Crystal record: AlWCAs (P3m1)

This crystal was modelled from AlWCN (P3m1; itself made from WN by substitution) by replacing N by As.

Method
We optimised the atoms and lattice with plane-wave PBEsol in VASP, keeping the symmetry. For comparison we relaxed it with the machine-learned potential PET-OMAD-S.

Computing times, on virtual CPUs of a shared server
Method | k-points | One run
PBEsol (VASP) | 14×14×7 | 64 s on 1 CPU
r2SCAN (VASP) | 14×14×7 | 4.3 min on 1 CPU
PET-OMAD-S | n/a | under 1 s on 1 CPU
One run is the wall time to compute the 4-atom cell from scratch, at fixed geometry with those k-points, plus any analysis of its bands, orbitals and charges, which differs between methods.

PBEsol: This metal's phonons change too much with the k-mesh or smearing to give. The formation energy's elemental references include diamond-cubic C. The plasma energy is the unscreened one, from the bands' slopes on the Fermi surface, which was sampled on a fine grid of its own, and not on the k-mesh. It is not the plasmon's energy, which is shifted by transitions between bands. Among metals that have been measured, Drude fits to optical data mostly come within 10% of such values for simple and noble metals. They are up to about 40% lower for transition metals and their compounds, and lower still for strongly correlated ones. The mean over directions is a root mean square, and can be far from the value in any one direction: here the values in the basal plane and along c differ by a factor of up to 1.8. Spin-orbit coupling can matter with W: in tests on metals with 5d elements, it lowered the plasma energy by 5% typically and 17% at most. The product ρλ of resistivity and mean free path follows from the Fermi surface alone, which was sampled on a fine grid of its own, and not on the k-mesh. It assumes one mean free path λ for all electrons, and gives neither ρ nor λ by itself. The smaller it is, the less resistivity a thin film's or wire's surfaces add. As a guide to real films it is rough: among metals that have been measured, fits to resistivity against thickness match it for some, and are larger for most, at times tenfold. The mean over directions is a harmonic one, and can be far from the value in any one direction: here the values in the basal plane and along c differ by a factor of up to 2.6. Spin-orbit coupling can matter with W: in tests on W and Pt, it raised ρλ by 10 to 25%.

Properties
Method | Formation energy (eV/atom) | Volume per atom (Å³) | Drude plasma energy (mean over directions), in eV | Resistivity times mean free path, ρλ (mean over directions), in 10⁻¹⁶ Ω m²
PBEsol | 0.355 | 15.86 | 6.61 | 8.3
PET-OMAD-S | n/a | 16.06 | n/a | n/a

It has no band gap in PBEsol, and the states at the Fermi level are mainly W d.

Stability
At 0 K, PBEsol finds no imaginary vibration at the zone centre, though PET-OMAD-S finds it unstable, with imaginary vibration in a supercell of 32 atoms (down to 50i cm⁻¹). In PBEsol it is unstable against its elements.

Structure
data_AlWCAs
_symmetry_space_group_name_H-M 'P3m1'
_symmetry_Int_Tables_number 156
_cell_length_a 3.578
_cell_length_b 3.578
_cell_length_c 5.723
_cell_angle_alpha 90
_cell_angle_beta 90
_cell_angle_gamma 120
loop_
_atom_site_label
_atom_site_fract_x
_atom_site_fract_y
_atom_site_fract_z
C1 0.6667 0.3333 0.4524
As1 0.3333 0.6667 0.026
Al1 0.6667 0.3333 0.8066
W1 0.3333 0.6667 0.4651